Relaxed structures: Tl2MnSnS4

In Tl2MnSnS4, every Tl atom was replaced by Rb, Ag or In. Each began in the structure of Tl2MnSnS4, and the atoms and the lattice relaxed within its symmetry.

Tl2MnSnS4 (I-42m), spin-polarized, relaxed in N12 (VASP):
{"group": "I-42m", "cell": {"a": 7.821, "c": 6.418}, "sites": [["Mn", "2a", 0, 0, 0], ["S", "8i", 0.1607, 0.1607, 0.2494], ["Sn", "2b", 0, 0, 0.5], ["Tl", "4c", 0, 0.5, 0]]}

Tl2MnSnS4 (I-42m), spin-polarized, relaxed in r2SCAN+rVV10 (our DFT code):
{"group": "I-42m", "cell": {"a": 7.788, "c": 6.507}, "sites": [["Mn", "2a", 0, 0, 0], ["S", "8i", 0.1649, 0.1649, 0.255], ["Sn", "2b", 0, 0, 0.5], ["Tl", "4c", 0, 0.5, 0]]}

Tl2MnSnS4 (I-42m), spin-polarized, relaxed in r2SCANh (our DFT code):
{"group": "I-42m", "cell": {"a": 7.89, "c": 6.557}, "sites": [["Mn", "2a", 0, 0, 0], ["S", "8i", 0.1624, 0.1624, 0.258], ["Sn", "2b", 0, 0, 0.5], ["Tl", "4c", 0, 0.5, 0]]}

Tl2MnSnS4 (I-42m), spin-polarized, relaxed in HSE06 (our DFT code):
{"group": "I-42m", "cell": {"a": 7.94, "c": 6.585}, "sites": [["Mn", "2a", 0, 0, 0], ["S", "8i", 0.1613, 0.1613, 0.259], ["Sn", "2b", 0, 0, 0.5], ["Tl", "4c", 0, 0.5, 0]]}

Rb2MnSnS4 (I-42m), spin-polarized, relaxed in PBEsol (our DFT code):
{"group": "I-42m", "cell": {"a": 7.92, "c": 6.574}, "sites": [["Mn", "2a", 0, 0, 0], ["Rb", "4c", 0, 0.5, 0], ["S", "8i", 0.1595, 0.1595, 0.251], ["Sn", "2b", 0, 0, 0.5]]}

Rb2MnSnS4 (I-42m), spin-polarized, relaxed in N12 (VASP):
{"group": "I-42m", "cell": {"a": 8.003, "c": 6.553}, "sites": [["Mn", "2a", 0, 0, 0], ["Rb", "4c", 0, 0.5, 0], ["S", "8i", 0.1555, 0.1555, 0.2514], ["Sn", "2b", 0, 0, 0.5]]}

Rb2MnSnS4 (I-42m), spin-polarized, relaxed in r2SCAN+rVV10 (our DFT code):
{"group": "I-42m", "cell": {"a": 7.955, "c": 6.615}, "sites": [["Mn", "2a", 0, 0, 0], ["Rb", "4c", 0, 0.5, 0], ["S", "8i", 0.1601, 0.1601, 0.2561], ["Sn", "2b", 0, 0, 0.5]]}

Rb2MnSnS4 (I-42m), spin-polarized, relaxed in r2SCANh (our DFT code):
{"group": "I-42m", "cell": {"a": 8.054, "c": 6.658}, "sites": [["Mn", "2a", 0, 0, 0], ["Rb", "4c", 0, 0.5, 0], ["S", "8i", 0.1578, 0.1578, 0.2587], ["Sn", "2b", 0, 0, 0.5]]}

Ag2MnSnS4 (I-42m), spin-polarized, unstable to distortion according to a learned potential, relaxed in r2SCAN (our DFT code):
{"group": "I-42m", "cell": {"a": 7.177, "c": 6.348}, "sites": [["Ag", "4c", 0, 0.5, 0], ["Mn", "2a", 0, 0, 0], ["S", "8i", 0.1816, 0.1816, 0.2564], ["Sn", "2b", 0, 0, 0.5]]}

Ag2MnSnS4 (I-42m), spin-polarized, unstable to distortion according to a learned potential, relaxed in PBEsol (our DFT code):
{"group": "I-42m", "cell": {"a": 6.987, "c": 6.21}, "sites": [["Ag", "4c", 0, 0.5, 0], ["Mn", "2a", 0, 0, 0], ["S", "8i", 0.1865, 0.1865, 0.2462], ["Sn", "2b", 0, 0, 0.5]]}

Ag2MnSnS4 (I-42m), spin-polarized, unstable to distortion according to a learned potential, relaxed in N12 (VASP):
{"group": "I-42m", "cell": {"a": 7.046, "c": 6.177}, "sites": [["Ag", "4c", 0, 0.5, 0], ["Mn", "2a", 0, 0, 0], ["S", "8i", 0.1823, 0.1823, 0.2475], ["Sn", "2b", 0, 0, 0.5]]}

Ag2MnSnS4 (I-42m), spin-polarized, unstable to distortion according to a learned potential, relaxed in r2SCAN+rVV10 (our DFT code):
{"group": "I-42m", "cell": {"a": 7.101, "c": 6.32}, "sites": [["Ag", "4c", 0, 0.5, 0], ["Mn", "2a", 0, 0, 0], ["S", "8i", 0.1836, 0.1836, 0.2557], ["Sn", "2b", 0, 0, 0.5]]}

Ag2MnSnS4 (I-42m), spin-polarized, unstable to distortion according to a learned potential, relaxed in r2SCANh (our DFT code):
{"group": "I-42m", "cell": {"a": 7.177, "c": 6.371}, "sites": [["Ag", "4c", 0, 0.5, 0], ["Mn", "2a", 0, 0, 0], ["S", "8i", 0.1814, 0.1814, 0.2595], ["Sn", "2b", 0, 0, 0.5]]}

Ag2MnSnS4 (I-42m), spin-polarized, unstable to distortion according to a learned potential, relaxed in HSE06 (our DFT code):
{"group": "I-42m", "cell": {"a": 7.197, "c": 6.398}, "sites": [["Ag", "4c", 0, 0.5, 0], ["Mn", "2a", 0, 0, 0], ["S", "8i", 0.1811, 0.1811, 0.2608], ["Sn", "2b", 0, 0, 0.5]]}

In2MnSnS4 (I-42m), spin-polarized, unstable to distortion according to a learned potential, relaxed in PBEsol (our DFT code):
{"group": "I-42m", "cell": {"a": 7.651, "c": 6.309}, "sites": [["In", "4c", 0, 0.5, 0], ["Mn", "2a", 0, 0, 0], ["S", "8i", 0.1689, 0.1689, 0.2472], ["Sn", "2b", 0, 0, 0.5]]}

In2MnSnS4 (I-42m), spin-polarized, unstable to distortion according to a learned potential, relaxed in N12 (VASP):
{"group": "I-42m", "cell": {"a": 7.746, "c": 6.293}, "sites": [["In", "4c", 0, 0.5, 0], ["Mn", "2a", 0, 0, 0], ["S", "8i", 0.164, 0.164, 0.2479], ["Sn", "2b", 0, 0, 0.5]]}

In2MnSnS4 (I-42m), spin-polarized, unstable to distortion according to a learned potential, relaxed in r2SCAN+rVV10 (our DFT code):
{"group": "I-42m", "cell": {"a": 7.772, "c": 6.386}, "sites": [["In", "4c", 0, 0.5, 0], ["Mn", "2a", 0, 0, 0], ["S", "8i", 0.1668, 0.1668, 0.2539], ["Sn", "2b", 0, 0, 0.5]]}

In2MnSnS4 (I-42m), spin-polarized, unstable to distortion according to a learned potential, relaxed in r2SCANh (our DFT code):
{"group": "I-42m", "cell": {"a": 7.876, "c": 6.438}, "sites": [["In", "4c", 0, 0.5, 0], ["Mn", "2a", 0, 0, 0], ["S", "8i", 0.1642, 0.1642, 0.2571], ["Sn", "2b", 0, 0, 0.5]]}

In2MnSnS4 (I-42m), spin-polarized, unstable to distortion according to a learned potential, relaxed in HSE06 (our DFT code):
{"group": "I-42m", "cell": {"a": 7.903, "c": 6.478}, "sites": [["In", "4c", 0, 0.5, 0], ["Mn", "2a", 0, 0, 0], ["S", "8i", 0.1634, 0.1634, 0.2582], ["Sn", "2b", 0, 0, 0.5]]}
